Relaxed structures: Ge3Si4C3

One point defect at a time was put into Ge3Si4C3: C vacancy (site 1 of 3); Si interstitial. The perfect cell has 30 atoms. Its lattice was held, and the atoms relaxed.

A neutral C vacancy (site 1 of 3) in Ge3Si4C3 (Cm), 30-atom cell, relaxed in r2SCAN (VASP):
29
Lattice="5.7728 -5.1018 -0.0528 5.7728 5.1018 -0.0528 -4.2667 0 7.5335" pbc="T T T"
Ge 3.883 -3.401 0.212
C 7.57 -1.698 0.45
C 1.798 -0.003 0.503
Ge 4.015 0.009 0.488
Ge 4.015 3.392 0.488
C 7.541 1.701 0.558
Si 5.006 -1.807 1.695
Si -0.766 0.107 1.747
Si 4.975 1.701 1.839
C 6.923 -1.725 1.885
C 1.15 0.024 1.938
C 6.884 1.701 1.985
Si 1.468 -1.661 3.028
Si 7.241 -0.04 2.975
Si 1.493 1.701 3.001
Ge 3.735 -1.649 3.624
Ge 3.735 5.051 3.624
Ge 3.713 1.701 3.748
Si 4.083 -3.401 5.055
Si 4.237 0.004 5.2
Si 4.237 3.397 5.2
Ge 0.626 1.701 5.337
Ge 6.603 -0.004 5.416
Ge 0.83 -1.697 5.468
C 1.05 0.07 6.447
C 1.05 3.332 6.447
Si 2.745 -3.401 6.9
Si 2.853 0.035 7.075
Si 2.853 3.366 7.075

A neutral C vacancy (site 1 of 3) in Ge3Si4C3 (Cm), 30-atom cell, relaxed in PBEsol (GPAW):
29
Lattice="5.7718 -5.0685 -0.0599 5.7718 5.0685 -0.0599 -4.2751 0 7.5501" pbc="T T T"
Ge 3.825 -3.379 0.094
C 7.568 -1.688 0.452
C 1.796 -0.001 0.511
Ge 3.992 -0.013 0.465
Ge 3.992 3.392 0.465
C 7.517 1.689 0.576
Si 5.024 -1.861 1.67
Si -0.748 0.172 1.729
Si 4.966 1.69 1.836
C 6.939 -1.715 1.867
C 1.167 0.026 1.926
C 6.877 1.69 1.978
Si 1.449 -1.642 3.019
Si 7.221 -0.047 2.959
Si 1.465 1.689 3.003
Ge 3.741 -1.622 3.607
Ge 3.741 5.001 3.607
Ge 3.697 1.69 3.764
Si 4.045 -3.379 5.095
Si 4.271 0.004 5.259
Ge 0.607 1.689 5.348
Si 4.271 3.375 5.259
Ge 6.654 0.019 5.409
Ge 0.882 -1.709 5.469
C 1.043 0.065 6.453
C 1.043 3.314 6.453
Si 2.694 -3.379 6.941
Si 2.835 0.035 7.107
Si 2.835 3.344 7.107

A neutral Si interstitial in Ge3Si4C3 (Cm), 30-atom cell, relaxed in r2SCAN (VASP):
31
Lattice="5.7728 -5.1018 -0.0528 5.7728 5.1018 -0.0528 -4.2667 0 7.5335" pbc="T T T"
Ge 4.017 -3.371 0.463
C 7.895 -1.825 0.476
C 7.608 1.617 0.47
Ge 4.163 3.385 0.539
C 1.62 -0.061 0.703
Si 5.25 -1.48 1.045
Ge 3.57 0.207 0.965
C 7.039 -1.709 1.82
Si -0.895 0.084 1.889
C 6.968 1.62 1.93
Si 5.067 1.768 1.914
C 0.96 0.041 2.106
Si 7.272 -0.081 2.934
Si 1.522 -1.691 2.972
Si 1.501 1.796 2.966
Ge 3.845 -1.533 3.202
Ge 3.656 -5.01 3.755
Ge 3.771 1.909 3.826
Si 3.902 -3.077 4.974
Si 4.118 -0.04 5.001
Ge 0.475 2.031 5.085
Ge 1.006 -2.031 5.34
Ge 6.421 -0.096 5.259
Si 4.328 3.649 5.368
Si 0.061 0.167 6.317
C 1.085 -3.649 6.432
C 1.066 3.39 6.414
C 1.486 -0.802 6.843
Si 2.914 -3.5 7.06
Si 3.146 -0.151 7.058
Si 2.838 3.341 7.108

A neutral Si interstitial in Ge3Si4C3 (Cm), 30-atom cell, relaxed in PBEsol (GPAW):
31
Lattice="5.7718 -5.0685 -0.0599 5.7718 5.0685 -0.0599 -4.2751 0 7.5501" pbc="T T T"
Ge 4.006 -3.339 0.436
C 7.887 -1.842 0.455
C 7.627 1.603 0.478
Ge 4.15 3.335 0.497
C 1.558 -0.097 0.704
Si 5.294 -1.451 1.025
Ge 3.501 0.246 1.056
C 7.069 -1.734 1.785
Si -0.922 0.073 1.907
C 7.017 1.588 1.914
Si 5.125 1.767 1.938
C 0.935 0.002 2.099
Si 7.26 -0.116 2.915
Si 1.521 1.738 2.933
Si 1.518 -1.701 2.959
Ge 3.88 -1.498 3.091
Ge 3.64 -4.974 3.796
Ge 3.782 1.919 3.848
Si 3.85 -2.976 4.985
Si 4.102 -0.083 5.004
Ge 0.45 2.028 5.043
Ge 1.045 -1.985 5.344
Ge 6.418 -0.093 5.25
Si -1.432 -1.436 5.491
C 1.077 -3.611 6.441
Si -0.008 0.221 6.384
C 1.061 3.353 6.404
C 1.464 -0.733 6.866
Si 2.902 -3.508 7.078
Si 3.155 -0.135 7.077
Si 2.813 3.302 7.132
